Relaxed structures: ZrMoN2

Shear strain was applied to ZrMoN2 between [11-20] and [0001]. The strain is the decrease of the right angle between them, in hundredths of a radian. Indices refer to the conventional cell of the ordered crystal (R-3m). On the cubic axes of the simpler crystal in which Zr and Mo aren't told apart, [0001] is of the type <111> and [11-20] is of the type <110>. Only the atoms relaxed in the strained cells.

ZrMoN2 (R-3m), +1.8% shear strain between [11-20] and [0001], relaxed in PBE (VASP):
{"group": "P-1", "cell": {"a": 3.198, "b": 3.198, "c": 5.315, "alpha": 73.0, "beta": 89.51, "gamma": 60.0}, "sites": [["Mo", "1f", 0.5, 0, 0.5], ["N", "2i", 0.25, 0.5008, 0.7476], ["Zr", "1a", 0, 0, 0]]}

ZrMoN2 (R-3m), +3.6% shear strain between [11-20] and [0001], relaxed in PBE (VASP):
{"group": "P-1", "cell": {"a": 3.198, "b": 3.198, "c": 5.288, "alpha": 73.42, "beta": 89.03, "gamma": 60.01}, "sites": [["Mo", "1f", 0.5, 0, 0.5], ["N", "2i", 0.2509, 0.5, 0.7475], ["Zr", "1a", 0, 0, 0]]}

ZrMoN2 (R-3m), +5.4% shear strain between [11-20] and [0001], relaxed in PBE (VASP):
{"group": "P-1", "cell": {"a": 3.198, "b": 3.198, "c": 5.262, "alpha": 73.84, "beta": 88.53, "gamma": 60.02}, "sites": [["Mo", "1f", 0.5, 0, 0.5], ["N", "2i", 0.2518, 0.4992, 0.7475], ["Zr", "1a", 0, 0, 0]]}
